Crystal record: Cs6Au4BrCl (I4/mmm)

This crystal was built from Cs3Au2Br (P4/mmm) by replacing 50% of the Br by Cl in an ordered pattern.

How was it computed?
Our DFT code relaxed the cell in r2SCAN, with our DFT code's soft PAW datasets, plane waves to 500 eV, Gaussian smearing of 0.02 eV. A copy was also relaxed with PBEsol (our DFT code) and the machine-learned potential PET-MAD-S 1.6.

Computing times, on virtual CPUs of a shared AMD EPYC server
Method | k-points | One run
r2SCAN (our DFT code) | 4×4×4 | 66 s on 1 CPU
PBEsol (our DFT code) | 4×4×4 | 41 s on 1 CPU
r2SCAN+D3(BJ) (our DFT code) | 4×4×4 | 69 s on 2 CPUs
rMS-RPBEl (VASP) | 4×4×4 | not given
HSE06 (our DFT code) | 2×2×2 | 47 s on 1 CPU
DD-RSH-CAM (VASP) | 2×2×2 | not given
PET-MAD-S 1.6 | n/a | under 1 s on 1 CPU
One run is the wall time to compute the 12-atom cell from scratch, at fixed geometry with those k-points, plus any analysis of its bands, orbitals and charges, which differs between methods. One run of DD-RSH-CAM (VASP) leaves out the run for its permittivity.

The formation energy's elemental references include the Br2 molecule.

Where are the atoms?
data_Cs6Au4BrCl
_symmetry_space_group_name_H-M 'I4/mmm'
_symmetry_Int_Tables_number 139
_cell_length_a 6.014
_cell_length_b 6.014
_cell_length_c 25.764
_cell_angle_alpha 90
_cell_angle_beta 90
_cell_angle_gamma 90
loop_
_atom_site_label
_atom_site_fract_x
_atom_site_fract_y
_atom_site_fract_z
Cl1 0 0 0.5
Br1 0 0 0
Cs1 0 0.5 0.25
Cs2 0 0.5 0.0814
Au1 0 0 0.3327
Au2 0 0 0.1672

What does the calculation predict?
Property | r2SCAN | PBEsol | PET-MAD-S 1.6
Band gap (eV) | 2.05 | 1.61 | n/a
Formation energy (eV/atom) | −0.967 | −0.763 | −0.958
Volume per atom (Å³) | 38.82 | 36.19 | 38.42
Mean static permittivity | 8.2 | 9.1 | n/a

In r2SCAN the gap is indirect; the valence edge is mainly Au s. rMS-RPBEl in the program VASP disagrees on the volume per atom, giving 46.07 Å³. The hybrid DD-RSH-CAM in the program VASP disagrees on the band gap, giving 2.58 eV.

What is known of its stability?
At 0 K, r2SCAN finds no imaginary vibration at the zone centre.